Relaxed structures from a DFT study of Zr on Sr's site in SrTiO3 (Pm-3m)

They can include metastable forms and reference structures, such as a clean host or a free molecule. Learned potentials proposed many of the starting structures, and made any amorphous part.

A periodic cell (O36Sr11Ti12Zr, charge +2), relaxed in r2SCAN:
60
Lattice="3.9067 7.8133 3.9067 3.9067 3.9067 -7.8133 -3.9067 7.8133 -3.9067" pbc="T T T"
Ti 1.885 9.811 -9.805
Ti 1.886 13.639 -9.793
O 1.803 11.724 -9.74
Sr 3.857 7.794 -7.824
O 2.007 9.751 -7.801
Sr -0.03 11.708 -7.845
Sr 3.86 11.715 -7.826
O 1.96 13.697 -7.8
Sr 3.857 15.65 -7.828
O 2.369 3.906 -6.087
O 3.954 6.098 -5.854
O -1.641 7.82 -5.884
O 1.791 7.783 -5.878
Ti 5.773 9.675 -5.921
Ti 1.889 9.772 -5.912
O 0.012 9.939 -5.911
O 2.108 11.727 -5.87
O -0.002 13.514 -5.877
Ti 1.876 13.653 -5.902
Ti 5.773 13.758 -5.929
O 1.785 15.663 -5.882
Ti 1.908 5.887 -5.844
O 3.928 9.587 -5.825
Ti -1.984 9.714 -5.811
O 3.921 13.85 -5.838
O 3.948 17.362 -5.805
O 5.687 11.72 -5.669
Zr 7.12 11.719 -4.16
Sr -0.02 11.689 -3.954
O 1.876 2.027 -3.9
O -1.875 5.844 -3.881
O 1.966 5.751 -3.935
Sr -0.032 7.815 -3.88
Sr 3.854 7.802 -3.9
O -1.834 9.779 -3.881
O 1.919 9.781 -3.912
O 5.985 9.879 -3.911
Sr 3.721 11.733 -3.908
O 5.964 13.557 -3.912
O 1.879 13.694 -3.88
Sr 3.871 15.631 -3.915
Ti 1.892 5.833 -1.97
O 2.131 7.813 -1.997
Ti 1.884 9.752 -1.998
O 3.94 10.004 -2.006
O 3.952 13.451 -1.99
O -1.725 3.869 -1.934
O 1.749 3.882 -1.889
O 0.036 6.03 -1.928
O 0.029 9.605 -1.877
Ti 5.799 9.742 -1.916
O -1.713 11.758 -1.945
O 1.744 11.757 -1.933
Ti 1.911 13.715 -1.94
O 0.017 14.117 -1.747
O 2.014 5.921 0.03
Sr 3.88 7.804 -0.027
O 2.05 9.717 0.033
Sr 3.851 11.751 -0.013
O 3.929 9.329 2.181

A periodic cell (O36Sr11Ti12Zr, charge +2), relaxed in r2SCAN:
60
Lattice="3.9067 7.8133 3.9067 3.9067 3.9067 -7.8133 -3.9067 7.8133 -3.9067" pbc="T T T"
O 1.512 11.755 -10.133
Ti 1.987 9.705 -9.722
Ti 1.894 13.693 -9.71
O 2.042 7.828 -9.54
O 2.4 5.422 -7.764
Sr -0.046 7.819 -7.754
Sr 3.923 7.792 -7.764
O -1.807 9.693 -7.795
O 1.872 9.977 -7.823
O 2.084 13.51 -7.78
Sr -0.002 11.734 -7.709
Sr 3.921 11.715 -7.733
Sr 3.929 15.557 -7.742
O 1.874 7.8 -6.06
O 3.925 17.526 -6.133
O 1.907 15.638 -5.953
O 3.963 9.652 -5.878
O 0.037 13.608 -5.928
O 2.307 3.898 -5.76
Ti 1.963 5.891 -5.793
Ti -1.985 9.728 -5.75
Ti 1.907 9.769 -5.825
Ti 5.831 9.753 -5.815
O 0.046 9.88 -5.76
Ti 1.938 13.643 -5.781
Ti 5.874 13.594 -5.82
O 3.961 6.131 -5.667
O -1.743 7.844 -5.729
O 2.078 11.722 -5.711
O 3.962 13.752 -5.608
O -1.662 5.709 -3.863
O 1.871 5.964 -3.895
O 2.029 9.658 -3.878
O -1.982 9.971 -3.875
Sr -0.001 11.686 -3.891
Sr 3.845 11.7 -3.859
Sr 0.033 3.868 -3.837
Sr -0.02 7.801 -3.845
Sr 3.879 7.834 -3.817
O 5.83 10.086 -3.836
O 1.789 13.779 -3.824
Zr 7.545 11.436 -3.565
O 3.988 13.538 -2.1
O 1.886 3.959 -2.014
O -0.004 9.568 -1.975
O 1.771 11.749 -2.001
Ti 1.965 5.848 -1.892
Ti 1.887 9.74 -1.906
O 0.019 6.047 -1.781
O 2.113 7.834 -1.812
Ti 5.792 9.703 -1.829
O 3.934 9.921 -1.834
O -1.722 11.773 -1.763
Ti 1.961 13.674 -1.842
O 0.062 14.071 -1.434
O 2.159 5.774 0.081
Sr 3.888 7.798 0.09
O 1.886 9.886 0.062
O 1.864 7.827 1.807
O 3.961 9.716 1.843

A periodic cell (O78Sr25Ti26Zr, charge +2), relaxed in r2SCAN:
130
Lattice="11.72 3.9067 0 0 11.72 -3.9067 3.9067 0 11.72" pbc="T T T"
O 7.861 9.584 -1.973
Ti 1.926 9.773 -1.992
Ti 9.766 9.789 -1.958
O 6.077 11.722 -1.96
O 9.627 11.745 -1.972
O 7.885 13.881 -1.986
O 2.161 7.795 -1.937
O 5.735 7.805 -1.931
Ti 5.849 9.764 -1.941
O 3.961 9.922 -1.909
O 11.742 9.945 -1.936
O 1.848 11.716 -1.941
O 11.778 13.459 -1.929
Ti 9.758 13.659 -1.916
O 2.094 1.99 0.025
Sr 3.898 3.903 0.023
Sr 7.676 3.903 0.013
O 9.88 5.735 -0.007
O 1.983 5.854 0.012
O 5.901 5.851 -0.003
Sr 3.913 7.821 -0.004
Sr 7.789 7.846 0.013
Sr 11.744 7.816 0.019
O 1.981 9.761 0.016
O 5.93 9.773 0.012
O 9.768 9.76 -0.007
Sr 3.926 11.709 0.008
Sr 7.809 11.719 0.038
Sr 11.758 11.712 0.018
O 9.789 13.783 -0.02
O 10.193 3.903 1.716
Ti 1.922 1.917 1.915
O 7.88 5.667 1.941
O 11.78 6.054 1.949
O 9.66 7.784 1.926
O 3.937 9.64 1.932
O 11.741 9.639 1.946
Ti 1.976 9.751 1.9
Ti 9.779 9.795 1.947
O 9.903 11.728 1.892
O 3.962 1.803 2.017
Ti 5.843 1.944 1.979
O 2.135 3.918 1.982
O 5.753 3.906 1.964
Ti 1.97 5.828 1.957
Ti 5.863 5.858 1.963
Ti 9.771 5.891 1.989
O 3.944 6.001 1.956
O 1.855 7.821 1.993
O 6.037 7.805 1.964
Ti 5.871 9.77 1.968
O 7.837 9.877 2.006
O 2.099 11.719 1.956
O 5.777 11.719 1.966
O 7.838 13.562 2.004
Ti 9.783 13.701 1.988
O 11.747 13.796 1.975
O 5.945 1.945 3.917
O 1.957 1.956 3.923
Sr 3.926 3.891 3.9
Sr 11.749 3.9 3.886
O 9.821 5.75 3.882
O 1.97 5.866 3.924
O 5.902 5.869 3.906
Sr 3.932 7.78 3.864
Sr 7.816 7.837 3.92
Sr 11.754 7.821 3.901
O 5.795 9.768 3.943
O 9.819 9.787 3.892
Sr 3.937 11.717 3.884
Sr 7.836 11.721 3.902
Sr 11.708 11.686 3.874
O 9.827 13.635 3.909
O 13.771 13.726 3.947
Sr 7.785 3.914 3.96
O 3.933 2.076 5.82
O 3.932 5.715 5.848
Ti 13.693 5.831 5.807
O 7.836 6.018 5.845
O 9.944 7.805 5.797
O 7.843 9.589 5.832
Ti 13.623 13.579 5.796
Ti 5.868 1.962 5.879
O 6.007 3.911 5.876
O 9.662 3.912 5.917
O 11.751 5.734 5.91
Ti 5.862 5.896 5.863
Ti 9.782 5.869 5.887
O 5.673 7.845 5.865
O 13.564 7.813 5.899
Ti 13.689 9.726 5.859
Ti 5.878 9.827 5.889
Ti 9.762 9.772 5.856
O 11.757 9.93 5.874
O 6.194 11.725 5.857
O 9.635 11.718 5.875
O 13.919 11.746 5.89
O 11.767 13.496 5.879
Ti 9.725 13.677 5.868
O 3.942 10.214 6.086
O 5.787 1.946 7.848
Sr 3.947 3.94 7.762
Sr 7.797 3.917 7.813
Sr 11.724 3.905 7.796
O 5.886 5.862 7.818
O 9.778 5.898 7.815
Sr 3.934 7.825 7.827
Sr 7.818 7.823 7.819
Sr 11.691 7.844 7.777
O 5.979 9.731 7.837
O 9.788 9.739 7.807
O 13.717 9.77 7.823
Sr 11.69 11.692 7.818
O 13.806 13.794 7.809
O 13.796 5.811 7.854
Sr 7.822 11.714 7.851
O 7.844 2.143 9.728
O 9.971 3.908 9.733
Ti 13.625 5.954 9.7
Ti 5.859 1.92 9.799
O 5.657 3.874 9.774
O 7.837 5.666 9.777
Ti 5.842 5.87 9.775
Ti 9.726 5.861 9.774
O 11.771 6.041 9.756
O 13.937 7.792 9.787
O 13.522 3.909 9.949
O 3.946 1.509 10.008
Zr 14.954 3.906 11.461
O 9.777 1.963 11.716

A periodic cell (O36Sr11Ti12Zr, charge +2), relaxed in HSE06:
60
Lattice="3.9067 7.8133 3.9067 3.9067 3.9067 -7.8133 -3.9067 7.8133 -3.9067" pbc="T T T"
Ti 1.867 9.816 -9.822
Ti 1.873 13.631 -9.796
O 1.855 11.725 -9.72
Sr -0.05 11.703 -7.852
O 2.082 5.737 -7.82
Sr 3.851 7.781 -7.832
O 2.006 9.751 -7.789
Sr 3.85 11.718 -7.836
O 1.974 13.7 -7.789
Sr 3.848 15.658 -7.835
O 2.352 3.906 -6.105
O 3.98 6.064 -5.851
O -1.645 7.826 -5.881
O 1.824 7.775 -5.874
Ti 5.756 9.666 -5.924
Ti 1.873 9.775 -5.929
O 0.025 9.915 -5.899
O 2.09 11.731 -5.862
O 0.011 13.542 -5.879
Ti 1.857 13.652 -5.913
Ti 5.755 13.767 -5.933
O 1.812 15.677 -5.883
Ti 1.891 5.886 -5.846
O 3.937 9.604 -5.833
Ti -1.999 9.696 -5.8
O 3.93 13.838 -5.831
O 3.97 17.392 -5.814
O 5.704 11.722 -5.67
Zr 7.069 11.718 -4.17
Sr -0.029 11.684 -3.957
O 1.894 2.022 -3.908
O 1.966 5.755 -3.936
O -1.856 5.854 -3.87
Sr -0.035 7.813 -3.888
Sr 3.835 7.795 -3.902
O -1.835 9.773 -3.878
O 1.932 9.78 -3.898
O 5.997 9.889 -3.916
Sr 3.706 11.734 -3.906
O 1.882 13.699 -3.866
Sr 3.855 15.637 -3.918
Ti 1.87 5.823 -1.969
O 2.11 7.816 -1.992
Ti 1.869 9.743 -2.005
O 3.958 9.986 -1.999
O 3.969 13.471 -1.988
O -1.739 3.862 -1.932
O 1.788 3.882 -1.891
O 0.052 6 -1.918
O 0.048 9.636 -1.885
Ti 5.779 9.742 -1.916
O -1.731 11.766 -1.939
O 1.77 11.77 -1.927
Ti 1.888 13.72 -1.946
O 0.03 14.114 -1.735
O 2.021 5.917 0.038
Sr 3.869 7.799 -0.029
O 2.043 9.718 0.046
Sr 3.839 11.748 -0.017
O 3.942 9.335 2.179

A periodic cell (O36Sr11Ti12Zr, charge +1, net moment 1 μB), relaxed in HSE06:
60
Lattice="3.9067 7.8133 3.9067 3.9067 3.9067 -7.8133 -3.9067 7.8133 -3.9067" pbc="T T T"
Ti 1.872 9.817 -9.819
Ti 1.87 13.639 -9.808
O 1.83 11.709 -9.713
Sr -0.046 11.723 -7.855
Sr 3.835 7.778 -7.82
O 1.994 9.736 -7.791
Sr 3.835 11.726 -7.836
O 1.973 13.691 -7.782
Sr 3.842 15.651 -7.845
O 2.367 3.911 -6.101
O -1.627 7.745 -5.892
O 1.793 7.773 -5.888
Ti 5.751 9.672 -5.918
Ti 1.861 9.777 -5.927
O 0.023 9.934 -5.91
O 2.095 11.719 -5.88
O 0.003 13.541 -5.891
Ti 1.849 13.66 -5.901
Ti 5.765 13.767 -5.934
O 1.803 15.667 -5.9
Ti 1.886 5.885 -5.837
O 3.96 6.079 -5.834
O 3.927 9.589 -5.837
Ti -1.998 9.726 -5.811
O 3.934 13.848 -5.844
O 3.973 17.37 -5.841
O 5.673 11.724 -5.683
Zr 7.06 11.723 -4.176
O -1.842 5.831 -3.871
O 1.948 5.768 -3.945
Sr -0.052 7.838 -3.88
Sr 3.819 7.794 -3.889
O 1.913 9.771 -3.913
O 5.982 9.899 -3.934
Sr -0.033 11.694 -3.948
Sr 3.687 11.733 -3.904
O 5.962 13.551 -3.915
O 1.882 13.674 -3.903
Sr 3.847 15.638 -3.929
O -1.832 9.778 -3.817
Ti 1.864 5.815 -1.95
O 2.121 7.832 -1.991
Ti 1.864 9.761 -1.999
O 3.953 9.989 -2.022
O 3.97 13.427 -1.995
O -1.719 3.86 -1.931
O 1.766 3.949 -1.882
O 0.042 6.033 -1.91
O 0.042 9.623 -1.86
Ti 5.78 9.749 -1.912
O 1.76 11.727 -1.94
O -1.735 11.772 -1.933
Ti 1.9 13.762 -1.932
O 0.022 14.106 -1.739
O 5.811 9.845 -0.061
O 2.025 5.934 0.042
Sr 3.868 7.798 -0.031
O 2.064 9.72 0.041
Sr 3.837 11.743 -0.024
O 3.914 9.308 2.193

A periodic cell (O36Sr11Ti12Zr, charge +2), relaxed in DD-RSH-CAM:
60
Lattice="3.9067 7.8133 3.9067 3.9067 3.9067 -7.8133 -3.9067 7.8133 -3.9067" pbc="T T T"
Ti 1.876 9.816 -9.818
Ti 1.878 13.63 -9.793
O 1.883 11.724 -9.713
Sr 3.85 7.782 -7.836
O 1.997 9.756 -7.789
Sr -0.045 11.7 -7.845
Sr 3.845 11.717 -7.846
O 1.97 13.692 -7.79
Sr 3.849 15.659 -7.841
O 2.325 3.906 -6.103
O -1.66 7.824 -5.879
O 1.846 7.775 -5.879
Ti 5.754 9.667 -5.925
Ti 1.878 9.774 -5.925
O 0.027 9.894 -5.891
O 2.072 11.731 -5.86
O 0.011 13.56 -5.879
Ti 1.86 13.654 -5.91
Ti 5.752 13.769 -5.937
O 1.83 15.674 -5.89
Ti 1.898 5.887 -5.845
O 3.977 6.041 -5.849
O 3.934 9.623 -5.835
Ti -1.989 9.698 -5.794
O 3.927 13.821 -5.831
O 3.972 17.413 -5.819
O 5.715 11.724 -5.677
Zr 7.062 11.717 -4.173
Sr -0.025 11.682 -3.957
O 1.902 2.017 -3.911
O 1.968 5.76 -3.935
O -1.854 5.852 -3.872
Sr -0.034 7.816 -3.887
Sr 3.834 7.79 -3.897
O -1.837 9.777 -3.877
O 1.936 9.779 -3.898
O 5.99 9.894 -3.92
Sr 3.698 11.737 -3.894
O 5.984 13.547 -3.918
O 1.887 13.7 -3.869
Sr 3.849 15.646 -3.916
Ti 1.882 5.822 -1.965
O 2.088 7.816 -1.989
Ti 1.87 9.746 -2.003
O 3.956 9.962 -1.996
O 3.971 13.492 -1.984
O -1.759 3.862 -1.931
O 1.801 3.881 -1.896
O 0.055 5.977 -1.924
O 0.045 9.653 -1.892
Ti 5.785 9.738 -1.913
O -1.756 11.767 -1.936
O 1.788 11.769 -1.93
Ti 1.894 13.726 -1.941
O 0.03 14.098 -1.738
O 2.015 5.91 0.038
Sr 3.872 7.798 -0.027
O 2.034 9.721 0.043
Sr 3.835 11.751 -0.021
O 3.944 9.353 2.175

A periodic cell (O36Sr11Ti12Zr, charge +1, net moment 1 μB), relaxed in DD-RSH-CAM:
60
Lattice="3.9067 7.8133 3.9067 3.9067 3.9067 -7.8133 -3.9067 7.8133 -3.9067" pbc="T T T"
Ti 1.883 9.817 -9.811
Ti 1.876 13.637 -9.8
O 1.848 11.713 -9.707
Sr -0.039 11.722 -7.856
Sr 3.85 7.779 -7.818
O 1.995 9.74 -7.803
Sr 3.839 11.726 -7.844
O 1.968 13.687 -7.777
Sr 3.849 15.651 -7.844
O 2.346 3.908 -6.114
O -1.642 7.73 -5.898
O 1.809 7.774 -5.89
Ti 5.745 9.67 -5.918
Ti 1.865 9.778 -5.923
O 0.032 9.924 -5.912
O 2.084 11.723 -5.879
O 0.006 13.564 -5.884
Ti 1.863 13.66 -5.901
Ti 5.769 13.766 -5.935
O 1.822 15.667 -5.892
Ti 1.897 5.888 -5.841
O 3.952 6.063 -5.82
O 3.919 9.6 -5.839
Ti -1.995 9.727 -5.814
O 3.931 13.835 -5.837
O 3.976 17.385 -5.844
O 5.669 11.719 -5.675
Zr 7.049 11.721 -4.19
O -1.852 5.828 -3.876
O 1.953 5.774 -3.941
Sr -0.061 7.839 -3.89
Sr 3.83 7.794 -3.882
O 1.911 9.775 -3.915
O 5.978 9.895 -3.936
Sr -0.032 11.692 -3.948
Sr 3.688 11.736 -3.896
O 5.961 13.557 -3.911
O 1.881 13.663 -3.897
Sr 3.848 15.642 -3.926
O -1.845 9.793 -3.797
Ti 1.873 5.821 -1.96
O 2.1 7.835 -1.989
Ti 1.871 9.758 -2
O 3.949 9.966 -2.025
O 3.972 13.44 -1.987
O -1.729 3.856 -1.931
O 1.786 3.963 -1.88
O 0.037 6.024 -1.925
O 0.039 9.636 -1.865
Ti 5.791 9.744 -1.918
O 1.778 11.728 -1.937
O -1.756 11.775 -1.922
Ti 1.904 13.755 -1.929
O 0.009 14.087 -1.747
O 5.821 9.854 -0.078
O 2.009 5.939 0.047
Sr 3.872 7.792 -0.036
O 2.052 9.719 0.046
Sr 3.843 11.75 -0.031
O 3.886 9.301 2.194
